Cubic Cs2LiMnCl6 from first principles

Cs2LiMnCl6 was built from Cs2LiFeCl6 (Fm-3m) by replacing Fe by Mn.

How was it computed?
We optimised the atoms and lattice with plane-wave r2SCAN in VASP, keeping the symmetry. For comparison we relaxed it with PBEsol (VASP) and the machine-learned potential SevenNet-l3i5.

Computing times, on virtual CPUs of a shared Intel Xeon server
Method | k-points | One run
r2SCAN (VASP) | 6×6×6 | not given
r2SCAN (GPAW) | 6×6×6 | 4.1 min on 8 CPUs
PBEsol (VASP) | 6×6×6 | not given
TPSS (VASP) | 6×6×6 | not given
SevenNet-l3i5 | n/a | under 1 s on 1 CPU
PBEsol+DMFT (w2dynamics) | 6×6×6 | not given
One run is the wall time to compute the 10-atom cell from scratch, at fixed geometry with those k-points, plus any analysis of its bands, orbitals and charges, which differs between methods. DMFT's k-points and times are for primitive cells, which can have fewer atoms, and one run covers its bands and all the iterations of its loop.

A machine-learned potential finds that this structure, once disturbed, distorts and gains at least 22 meV per atom. r2SCAN often misses the gap of magnetic compounds like this one. The formation energy's elemental references include antiferromagnetic fcc Mn. The spins were started parallel, and another order may lie lower.

Where are the atoms?
data_Cs2LiMnCl6
_symmetry_space_group_name_H-M 'Fm-3m'
_symmetry_Int_Tables_number 225
_cell_length_a 10.121
_cell_length_b 10.121
_cell_length_c 10.121
_cell_angle_alpha 90
_cell_angle_beta 90
_cell_angle_gamma 90
loop_
_atom_site_label
_atom_site_fract_x
_atom_site_fract_y
_atom_site_fract_z
Li1 0 0 0
Cl1 0 0 0.2616
Mn1 0 0 0.5
Cs1 0.25 0.25 0.25

What is known of its stability?
At 0 K, SevenNet-l3i5 finds no imaginary vibration in a supercell of 80 atoms.

What does the calculation predict?
Property | Method and value
Formation energy (eV/atom) | r2SCAN gives −1.897, PBEsol gives −1.626, SevenNet-l3i5 gives −1.629
Spin moment per atom (μB) | r2SCAN gives 0.40, PBEsol gives 0.40
Volume per atom (Å³) | r2SCAN gives 25.92, PBEsol gives 24.82, SevenNet-l3i5 gives 27.12
Bulk modulus (GPa) | SevenNet-l3i5 gives 24

It has no band gap in r2SCAN, and the states at the Fermi level are mainly Mn d and Cl p. The hybrid HSE06 in the program VASP has no result, as it failed a test of convergence. Dynamical mean-field theory (PBEsol+DMFT in w2dynamics; U = 6.8 eV and J = 0.76 eV on Mn d; a static U of 4 eV on Cl p) describes the paramagnet at 600 K. Such results depend on U and J, and some true Mott insulators stay metals. The paramagnet is a bad metal, in which d electrons of Mn scatter too strongly to form quasiparticles, so it has no mass enhancement. It has unscreened d moments of up to 4.1 μB.